Relaxed structures: WPt2Ni2

In WPt2Ni2, every Pt atom was replaced by Pd, Ag or Au. Each began in the structure of WPt2Ni2, and the atoms and the lattice relaxed within its symmetry.

WPt2Ni2 (C2/m), relaxed in PBEsol (Quantum ESPRESSO):
{"group": "C2/m", "cell": {"a": 8.276, "b": 3.72, "c": 5.948, "beta": 133.76}, "sites": [["Ni", "4i", 0.1097, 0.5, 0.8149], ["Pt", "4i", 0.2048, 0, 0.6124], ["W", "2a", 0, 0, 0]]}

WPd2Ni2 (C2/m), relaxed in PBEsol (Quantum ESPRESSO):
{"group": "C2/m", "cell": {"a": 8.246, "b": 3.654, "c": 5.934, "beta": 133.3}, "sites": [["Ni", "4i", 0.1098, 0.5, 0.819], ["Pd", "4i", 0.202, 0, 0.6083], ["W", "2a", 0, 0, 0]]}

WAg2Ni2 (C2/m), relaxed in PBEsol (Quantum ESPRESSO):
{"group": "C2/m", "cell": {"a": 8.613, "b": 3.392, "c": 6.344, "beta": 131.61}, "sites": [["Ag", "4i", 0.187, 0, 0.5897], ["Ni", "4i", 0.1176, 0.5, 0.8464], ["W", "2a", 0, 0, 0]]}

WAu2Ni2 (C2/m), relaxed in PBEsol (Quantum ESPRESSO):
{"group": "C2/m", "cell": {"a": 8.454, "b": 3.657, "c": 6.115, "beta": 132.36}, "sites": [["Au", "4i", 0.198, 0, 0.6034], ["Ni", "4i", 0.1169, 0.5, 0.8365], ["W", "2a", 0, 0, 0]]}

WAu2Ni2 (C2/m), held on the lattice of WPt2Ni2, relaxed in r2SCAN (VASP):
{"group": "C2/m", "cell": {"a": 8.333, "b": 3.732, "c": 5.998, "beta": 133.88}, "sites": [["Au", "4i", 0.1999, 0, 0.6043], ["Ni", "4i", 0.1158, 0.5, 0.8293], ["W", "2a", 0, 0, 0]]}

WAu2Ni2 (C2/m), held on the lattice of WPt2Ni2, relaxed in PBEsol (Quantum ESPRESSO):
{"group": "C2/m", "cell": {"a": 8.276, "b": 3.72, "c": 5.948, "beta": 133.77}, "sites": [["Au", "4i", 0.2004, 0, 0.6049], ["Ni", "4i", 0.115, 0.5, 0.8269], ["W", "2a", 0, 0, 0]]}
